Relaxed structures: BaSrTiZrO6

Biaxial strain was applied to BaSrTiZrO6 in the (001) plane. Positive strain is tensile. The atoms and the rest of the lattice relaxed, so that the only stress is the imposed one.

BaSrTiZrO6 (F-43m), -0.8% biaxial strain in the (001) plane, relaxed in PBEsol (Quantum ESPRESSO):
{"group": "I-4m2", "cell": {"a": 5.674, "c": 8.127}, "sites": [["Ba", "2c", 0, 0.5, 0.25], ["O", "4e", 0, 0, 0.2431], ["O", "8g", 0.2425, 0.2425, 0], ["Sr", "2d", 0, 0.5, 0.75], ["Ti", "2a", 0, 0, 0], ["Zr", "2b", 0, 0, 0.5]]}

BaSrTiZrO6 (F-43m), -1.6% biaxial strain in the (001) plane, relaxed in PBEsol (Quantum ESPRESSO):
{"group": "I-4m2", "cell": {"a": 5.629, "c": 8.168}, "sites": [["Ba", "2c", 0, 0.5, 0.25], ["O", "4e", 0, 0, 0.2435], ["O", "8g", 0.2423, 0.2423, 0], ["Sr", "2d", 0, 0.5, 0.75], ["Ti", "2a", 0, 0, 0], ["Zr", "2b", 0, 0, 0.5]]}

BaSrTiZrO6 (F-43m), -2.4% biaxial strain in the (001) plane, relaxed in PBEsol (Quantum ESPRESSO):
{"group": "I-4m2", "cell": {"a": 5.583, "c": 8.21}, "sites": [["Ba", "2c", 0, 0.5, 0.25], ["O", "4e", 0, 0, 0.2439], ["O", "8g", 0.2421, 0.2421, 0], ["Sr", "2d", 0, 0.5, 0.75], ["Ti", "2a", 0, 0, 0], ["Zr", "2b", 0, 0, 0.5]]}

BaSrTiZrO6 (F-43m), -2.4% biaxial strain in the (001) plane, other dimensions held, relaxed in PBEsol (Quantum ESPRESSO):
{"group": "I-4m2", "cell": {"a": 5.583, "c": 8.089}, "sites": [["Ba", "2c", 0, 0.5, 0.25], ["O", "4e", 0, 0, 0.2433], ["O", "8g", 0.2423, 0.2423, 0], ["Sr", "2d", 0, 0.5, 0.75], ["Ti", "2a", 0, 0, 0], ["Zr", "2b", 0, 0, 0.5]]}
